Relaxed structures: AuTe2I

In AuTe2I, a fraction x of the Te atoms was replaced by P. Every composition used one cell of 8 atoms with 4 of these sites, and the atoms and the lattice relaxed.

AuTe2I (Pmma), unstable to distortion according to a learned potential, relaxed in PBE (VASP):
{"group": "Pmma", "cell": {"a": 12.971, "b": 4.134, "c": 4.82}, "sites": [["Au", "2c", 0, 0, 0.5], ["I", "2e", 0.25, 0, 0.2606], ["Te", "4j", 0.08, 0.5, 0.8023]]}

Au2PTe3I2 (Pm), relaxed in PBE (VASP):
{"group": "Pm", "cell": {"a": 4.585, "b": 4.065, "c": 13.154, "beta": 91.83}, "sites": [["Au", "1a", 0.4694, 0, 0.9951], ["Au", "1a", 0.5648, 0, 0.5157], ["I", "1a", 0.2113, 0, 0.7444], ["I", "1a", 0.7575, 0, 0.2431], ["P", "1b", 0.8339, 0.5, 0.5714], ["Te", "1b", 0.1707, 0.5, 0.0797], ["Te", "1b", 0.2233, 0.5, 0.4394], ["Te", "1b", 0.7692, 0.5, 0.9112]]}

AuPTeI (Pmc21), unstable to distortion according to a learned potential, relaxed in PBE (VASP):
{"group": "Pmc2_1", "cell": {"a": 3.838, "b": 4.577, "c": 13.546}, "sites": [["Au", "2a", 0, 0.3607, 0.5131], ["I", "2a", 0, 0.2341, 0.229], ["P", "2b", 0.5, 0.0801, 0.573], ["Te", "2b", 0.5, 0.2878, 0.9348]]}

AuPTeI (Pmc21), unstable to distortion according to a learned potential, relaxed in LAK (VASP):
{"group": "Pmc2_1", "cell": {"a": 3.928, "b": 4.568, "c": 14.039}, "sites": [["Au", "2a", 0, 0.4108, 0.5113], ["I", "2a", 0, 0.2284, 0.2389], ["P", "2b", 0.5, 0.1372, 0.5636], ["Te", "2b", 0.5, 0.2473, 0.9361]]}

Au2P3TeI2 (Pm), unstable to distortion according to a learned potential, relaxed in PBE (VASP):
{"group": "Pm", "cell": {"a": 4.49, "b": 3.698, "c": 13.873, "beta": 97.32}, "sites": [["Au", "1a", 0.3894, 0, 0.5188], ["Au", "1a", 0.553, 0, 0.9978], ["I", "1a", 0.2194, 0, 0.2352], ["I", "1a", 0.8855, 0, 0.733], ["P", "1b", 0.1226, 0.5, 0.5825], ["P", "1b", 0.2088, 0.5, 0.9472], ["P", "1b", 0.8983, 0.5, 0.0484], ["Te", "1b", 0.7229, 0.5, 0.4372]]}

AuP2I (Pmma), unstable to distortion according to a learned potential, relaxed in PBE (VASP):
{"group": "Pmma", "cell": {"a": 12.893, "b": 3.677, "c": 4.378}, "sites": [["Au", "2c", 0, 0, 0.5], ["I", "2e", 0.25, 0, 0.0497], ["P", "4j", 0.0583, 0.5, 0.8281]]}
